Relaxed structures: Hf2MoPt

In Hf2MoPt, every Pt atom was replaced by Cu, Pd or Ag. Each began in the structure of Hf2MoPt, and the atoms and the lattice relaxed within its symmetry.

Hf2MoPt (P4/mmm), relaxed in rev-vdW-DF2 (VASP):
{"group": "P4/mmm", "cell": {"a": 3.331, "c": 6.449}, "sites": [["Hf", "2g", 0, 0, 0.2444], ["Mo", "1c", 0.5, 0.5, 0], ["Pt", "1d", 0.5, 0.5, 0.5]]}

Hf2MoPt (P4/mmm), relaxed in TM (VASP):
{"group": "P4/mmm", "cell": {"a": 3.321, "c": 6.429}, "sites": [["Hf", "2g", 0, 0, 0.2455], ["Mo", "1c", 0.5, 0.5, 0], ["Pt", "1d", 0.5, 0.5, 0.5]]}

Hf2MoPt (P4/mmm), relaxed in r2SCAN+SOC (our DFT code):
{"group": "P4/mmm", "cell": {"a": 3.336, "c": 6.465}, "sites": [["Hf", "2g", 0, 0, 0.2452], ["Mo", "1c", 0.5, 0.5, 0], ["Pt", "1d", 0.5, 0.5, 0.5]]}

Hf2MoCu (P4/mmm), relaxed in PBEsol (our DFT code):
{"group": "P4/mmm", "cell": {"a": 3.305, "c": 6.264}, "sites": [["Cu", "1d", 0.5, 0.5, 0.5], ["Hf", "2g", 0, 0, 0.2468], ["Mo", "1c", 0.5, 0.5, 0]]}

Hf2MoCu (P4/mmm), relaxed in rev-vdW-DF2 (VASP):
{"group": "P4/mmm", "cell": {"a": 3.322, "c": 6.311}, "sites": [["Cu", "1d", 0.5, 0.5, 0.5], ["Hf", "2g", 0, 0, 0.2459], ["Mo", "1c", 0.5, 0.5, 0]]}

Hf2MoCu (P4/mmm), relaxed in TM (VASP):
{"group": "P4/mmm", "cell": {"a": 3.311, "c": 6.283}, "sites": [["Cu", "1d", 0.5, 0.5, 0.5], ["Hf", "2g", 0, 0, 0.2474], ["Mo", "1c", 0.5, 0.5, 0]]}

Hf2MoCu (P4/mmm), relaxed in r2SCAN+SOC (our DFT code):
{"group": "P4/mmm", "cell": {"a": 3.326, "c": 6.332}, "sites": [["Cu", "1d", 0.5, 0.5, 0.5], ["Hf", "2g", 0, 0, 0.2462], ["Mo", "1c", 0.5, 0.5, 0]]}

Hf2MoCu (P4/mmm), relaxed in HSE06 (our DFT code):
{"group": "P4/mmm", "cell": {"a": 3.343, "c": 6.393}, "sites": [["Cu", "1d", 0.5, 0.5, 0.5], ["Hf", "2g", 0, 0, 0.2399], ["Mo", "1c", 0.5, 0.5, 0]]}

Hf2MoPd (P4/mmm), relaxed in rev-vdW-DF2 (VASP):
{"group": "P4/mmm", "cell": {"a": 3.316, "c": 6.509}, "sites": [["Hf", "2g", 0, 0, 0.2413], ["Mo", "1c", 0.5, 0.5, 0], ["Pd", "1d", 0.5, 0.5, 0.5]]}

Hf2MoPd (P4/mmm), relaxed in TM (VASP):
{"group": "P4/mmm", "cell": {"a": 3.31, "c": 6.488}, "sites": [["Hf", "2g", 0, 0, 0.2422], ["Mo", "1c", 0.5, 0.5, 0], ["Pd", "1d", 0.5, 0.5, 0.5]]}

Hf2MoPd (P4/mmm), relaxed in r2SCAN+SOC (our DFT code):
{"group": "P4/mmm", "cell": {"a": 3.324, "c": 6.527}, "sites": [["Hf", "2g", 0, 0, 0.2413], ["Mo", "1c", 0.5, 0.5, 0], ["Pd", "1d", 0.5, 0.5, 0.5]]}

Hf2MoPd (P4/mmm), relaxed in HSE06 (our DFT code):
{"group": "P4/mmm", "cell": {"a": 3.325, "c": 6.577}, "sites": [["Hf", "2g", 0, 0, 0.238], ["Mo", "1c", 0.5, 0.5, 0], ["Pd", "1d", 0.5, 0.5, 0.5]]}

Hf2MoAg (P4/mmm), relaxed in PBEsol (our DFT code):
{"group": "P4/mmm", "cell": {"a": 3.346, "c": 6.591}, "sites": [["Ag", "1d", 0.5, 0.5, 0.5], ["Hf", "2g", 0, 0, 0.2308], ["Mo", "1c", 0.5, 0.5, 0]]}

Hf2MoAg (P4/mmm), relaxed in rev-vdW-DF2 (VASP):
{"group": "P4/mmm", "cell": {"a": 3.359, "c": 6.641}, "sites": [["Ag", "1d", 0.5, 0.5, 0.5], ["Hf", "2g", 0, 0, 0.2301], ["Mo", "1c", 0.5, 0.5, 0]]}

Hf2MoAg (P4/mmm), relaxed in TM (VASP):
{"group": "P4/mmm", "cell": {"a": 3.357, "c": 6.597}, "sites": [["Ag", "1d", 0.5, 0.5, 0.5], ["Hf", "2g", 0, 0, 0.2316], ["Mo", "1c", 0.5, 0.5, 0]]}

Hf2MoAg (P4/mmm), relaxed in r2SCAN+SOC (our DFT code):
{"group": "P4/mmm", "cell": {"a": 3.365, "c": 6.683}, "sites": [["Ag", "1d", 0.5, 0.5, 0.5], ["Hf", "2g", 0, 0, 0.2296], ["Mo", "1c", 0.5, 0.5, 0]]}

Hf2MoAg (P4/mmm), relaxed in HSE06 (our DFT code):
{"group": "P4/mmm", "cell": {"a": 3.371, "c": 6.751}, "sites": [["Ag", "1d", 0.5, 0.5, 0.5], ["Hf", "2g", 0, 0, 0.2264], ["Mo", "1c", 0.5, 0.5, 0]]}

Hf2MoCu (P4/mmm), held on the lattice of Hf2MoPt, relaxed in r2SCAN (our DFT code):
{"group": "P4/mmm", "cell": {"a": 3.338, "c": 6.473}, "sites": [["Cu", "1d", 0.5, 0.5, 0.5], ["Hf", "2g", 0, 0, 0.2442], ["Mo", "1c", 0.5, 0.5, 0]]}

Hf2MoCu (P4/mmm), held on the lattice of Hf2MoPt, relaxed in PBEsol (our DFT code):
{"group": "P4/mmm", "cell": {"a": 3.316, "c": 6.414}, "sites": [["Cu", "1d", 0.5, 0.5, 0.5], ["Hf", "2g", 0, 0, 0.2448], ["Mo", "1c", 0.5, 0.5, 0]]}

Hf2MoCu (P4/mmm), held on the lattice of Hf2MoPt, relaxed in rev-vdW-DF2 (VASP):
{"group": "P4/mmm", "cell": {"a": 3.331, "c": 6.449}, "sites": [["Cu", "1d", 0.5, 0.5, 0.5], ["Hf", "2g", 0, 0, 0.244], ["Mo", "1c", 0.5, 0.5, 0]]}

Hf2MoCu (P4/mmm), held on the lattice of Hf2MoPt, relaxed in TM (VASP):
{"group": "P4/mmm", "cell": {"a": 3.321, "c": 6.429}, "sites": [["Cu", "1d", 0.5, 0.5, 0.5], ["Hf", "2g", 0, 0, 0.2456], ["Mo", "1c", 0.5, 0.5, 0]]}

Hf2MoCu (P4/mmm), held on the lattice of Hf2MoPt, relaxed in r2SCAN+SOC (our DFT code):
{"group": "P4/mmm", "cell": {"a": 3.336, "c": 6.465}, "sites": [["Cu", "1d", 0.5, 0.5, 0.5], ["Hf", "2g", 0, 0, 0.2445], ["Mo", "1c", 0.5, 0.5, 0]]}

Hf2MoCu (P4/mmm), held on the lattice of Hf2MoPt, relaxed in HSE06 (our DFT code):
{"group": "P4/mmm", "cell": {"a": 3.332, "c": 6.51}, "sites": [["Cu", "1d", 0.5, 0.5, 0.5], ["Hf", "2g", 0, 0, 0.2387], ["Mo", "1c", 0.5, 0.5, 0]]}
